Relaxed structures: MgCdTe2

In MgCdTe2, a fraction x of the Cd atoms was replaced by Zn. Every composition used one cell of 12 atoms with 3 of these sites, and the atoms and the lattice relaxed.

MgCdTe2 (Cm), relaxed in PBEsol (VASP):
{"group": "Cm", "cell": {"a": 7.929, "b": 4.578, "c": 7.905, "beta": 109.55}, "sites": [["Cd", "2a", 0.0005, 0, 0.0012], ["Mg", "2a", 0.4991, 0, 0.4977], ["Te", "2a", 0.1242, 0.5, 0.8723], ["Te", "2a", 0.1262, 0, 0.3788]]}

MgCdTe2 (Cm), relaxed in WC (SIESTA):
{"group": "Cm", "cell": {"a": 7.958, "b": 4.595, "c": 7.93, "beta": 109.56}, "sites": [["Cd", "2a", 0.4997, 0.5, 0.9991], ["Mg", "2a", 0.0006, 0.5, 0.5021], ["Te", "2a", 0.3739, 0.5, 0.6219], ["Te", "2a", 0.3757, 0, 0.1269]]}

Mg3ZnCd2Te6 (Cm), relaxed in WC (SIESTA):
{"group": "Cm", "cell": {"a": 7.871, "b": 13.644, "c": 7.86, "beta": 109.45}, "sites": [["Cd", "4b", 0.4995, 0.1673, 0.0004], ["Mg", "2a", 0.0013, 0.5, 0.5002], ["Mg", "4b", 0.0004, 0.1637, 0.501], ["Te", "2a", 0.36, 0, 0.1213], ["Te", "2a", 0.3784, 0.5, 0.6397], ["Te", "4b", 0.375, 0.1677, 0.6206], ["Te", "4b", 0.3804, 0.3411, 0.1226], ["Zn", "2a", 0.4997, 0.5, 0.9996]]}

MgZnTe2 (Cm), relaxed in PBEsol (VASP):
{"group": "Cm", "cell": {"a": 7.631, "b": 4.406, "c": 7.714, "beta": 109.26}, "sites": [["Mg", "2a", 0.0009, 0.5, 0.5027], ["Te", "2a", 0.1204, 0, 0.3612], ["Te", "2a", 0.1288, 0.5, 0.8863], ["Zn", "2a", 0.4999, 0.5, 0.9998]]}

MgZnTe2 (Cm), relaxed in WC (SIESTA):
{"group": "Cm", "cell": {"a": 7.701, "b": 4.446, "c": 7.741, "beta": 109.37}, "sites": [["Mg", "2a", 0.4994, 0, 0.4977], ["Te", "2a", 0.3711, 0, 0.1136], ["Te", "2a", 0.3793, 0.5, 0.6374], ["Zn", "2a", 0.0003, 0, 0.0013]]}
